Relaxed structures: LaYRu4P4

In LaYRu4P4, every P atom was replaced by As or Sb. Each began in the structure of LaYRu4P4, and the atoms and the lattice relaxed within its symmetry.

LaYRu4As4 (C2/m), held on the lattice of LaYRu4P4, relaxed in PBE (VASP):
{"group": "C2/m", "cell": {"a": 10.71, "b": 4.072, "c": 8.147, "beta": 112.39}, "sites": [["As", "4i", 0.1248, 0.5, 0.3133], ["As", "4i", 0.1251, 0.5, 0.8115], ["La", "2a", 0, 0, 0], ["Ru", "4i", 0.2482, 0.5, 0.6231], ["Ru", "4i", 0.2483, 0, 0.873], ["Y", "2c", 0, 0, 0.5]]}
